Computed properties of Ni2CuAg5 (P2/m)

Ni2CuAg5 was derived from NiCu3 (R-3m) by replacing 83.3% of the Cu by Ag in an ordered pattern.

How was it computed?
The DFT code relaxed the cell in PBEsol, with the DFT code's soft PAW datasets, plane waves to 420 eV, Gaussian smearing of 0.1 eV. A copy was also relaxed with the machine-learned potential PET-OMat-S and r2SCAN.

Computing times, on virtual CPUs of a shared AMD EPYC server
Method | k-points | One run
PBEsol | 14×8×4 | 70 s on 2 CPUs
r2SCAN | 14×8×4 | 3.3 min on 2 CPUs
PET-OMat-S | n/a | under 1 s on 1 CPU
One run is the wall time to compute the 8-atom cell from scratch, at fixed geometry with those k-points, plus any analysis of its bands, orbitals and charges, which differs between methods.

The density of states is a broadened average over interpolated bands, and can be 20% or more from the value at the Fermi level itself. The spins were started parallel, and another order may lie lower.

Where are the atoms?
Monoclinic, P2/m (No. 10), with a = 4.738 Å, b = 2.757 Å, c = 9.022 Å, β = 100.7°
Ni 1a (0, 0, 0), 1e (1/2, 1/2, 0)
Cu 1f (0, 1/2, 1/2)
Ag 1g (1/2, 0, 1/2), 2m (0.753, 0, 0.243), 2n (0.246, 1/2, 0.237)

What is known of its stability?
At 0 K, PBEsol finds no imaginary vibration at the zone centre, though r2SCAN finds it unstable, with imaginary vibration at the zone centre (down to 40i cm⁻¹). In PBEsol it is unstable against its elements.

What does the calculation predict?
Property | PBEsol | PET-OMat-S | r2SCAN
Formation energy (eV/atom) | 0.183 | 0.179 | 0.217
Spin moment per atom (μB) | 0.05 | n/a | 0.12
Volume per atom (Å³) | 14.47 | 15.27 | 14.91
Bulk modulus (GPa) | 143 | 111 | n/a
Density of states within 0.4 eV of E_F (states/eV per atom) | 0.69 | n/a | 0.58
Shear modulus (GPa) | 47 | 34 | n/a
Debye temperature from elasticity (K) | 294 | 254 | n/a

It has no band gap in PBEsol, and the states at the Fermi level are mainly Ni d.